Computed properties of InGa4AlN6 (Pmm2)

This crystal was modelled from InGa4AlP6 (Pmm2; itself made from GaP by substitution) by replacing P by N.

How was it computed?
Structure relaxed by HSE06 in the program VASP. Also run on that structure: r2SCAN+D3(BJ) (VASP). Relaxed separately: r2SCAN (VASP) and the machine-learned potential PET-MAD-S 1.6.

Computing times, on virtual CPUs of a shared Intel Xeon server
Method | k-points | One run
HSE06 (VASP) | 4×4×1 | 5.4 min on 8 CPUs
r2SCAN (VASP) | 8×8×2 | 3.2 min on 4 CPUs
r2SCAN+D3(BJ) (VASP) | 8×8×2 | 5.1 min on 2 CPUs
HSEsol (VASP) | 5×5×1 | 3.7 min on 12 CPUs
PET-MAD-S 1.6 | n/a | under 1 s on 1 CPU
One run is the wall time to compute the 12-atom cell from scratch, at fixed geometry with those k-points, plus any analysis of its bands, orbitals and charges, which differs between methods. Semilocal runs correct the energies, forces and stresses of HSE06 (VASP) for a coarse k-mesh, and a single run's time leaves them out.

Optical values are for the mean permittivity over polarisations, from direct transitions, broadened by 0.1 eV or more, and lack excitons, local fields and phonons. They have a k-mesh of their own (12×12×4), which can leave them a few per cent off. For HSE06 they come from its own bands, often on a coarser mesh. The onset of absorption is not the band gap. In tests on known crystals, it was typically 23% too low in PBEsol and 8% too low in r2SCAN, but 9% too high with the hybrid HSE06. In tests on transparent crystals, the index at 589 nm was typically 11% too high in PBEsol and 6% too high in r2SCAN, and 3 or 4% off with the hybrid HSE06. In tests on known crystals, the index and extinction at 193 nm were typically 0.1 off, and at times 0.6. A method whose gap is too narrow can find absorption in a crystal that is really transparent at that wavelength. The HSE06 k-mesh is coarse, which can put its gap about 0.1 eV off.

Where are the atoms?
The crystal is orthorhombic (Pmm2). Its primitive cell in fractional coordinates:
a, b, c = 3.216, 3.215, 13.706 Å; α, β, γ = 90°, 90°, 90°
Al 0 0 0.6793
N 0.5 0 0.2414
N 0 0.5 0.4029
N 0.5 0 0.6051
N 0 0.5 0.7543
N 0.5 0 0.9172
N 0 0.5 0.0793
Ga 0 0 0.9982
Ga 0.5 0.5 0.1603
Ga 0 0 0.3225
Ga 0.5 0.5 0.836
In 0.5 0.5 0.5037

Al has 4 N at 1.90 to 1.91 Å; In has 4 N at 2.12 to 2.13 Å; Ga has 4 N at 1.95 to 1.96 Å.

What does the calculation predict?
Property | HSE06 | r2SCAN | PET-MAD-S 1.6 | r2SCAN+D3(BJ)
Band gap (eV) | 2.59 | 1.73 | n/a | 1.77
Formation energy (eV/atom) | −0.616 | −0.718 | −0.714 | n/a
Volume per atom (Å³) | 11.81 | 11.88 | 11.83 | n/a
Onset of strong absorption (10 per μm), in eV | 4.20 | 3.42 | n/a | n/a
Reflectance at 589 nm (%) | 15.0 | 19.9 | n/a | n/a
Refractive index at 589 nm | 2.26 | 2.59 | n/a | n/a
Extinction coefficient at 193 nm | 0.47 | 1.14 | n/a | n/a

In HSE06 the gap is direct; the valence edge is mainly N p; the conduction edge is mainly N s and Ga s.

What is known of its stability?
At 0 K, PET-MAD-S 1.6 finds no imaginary vibration in a supercell of 48 atoms.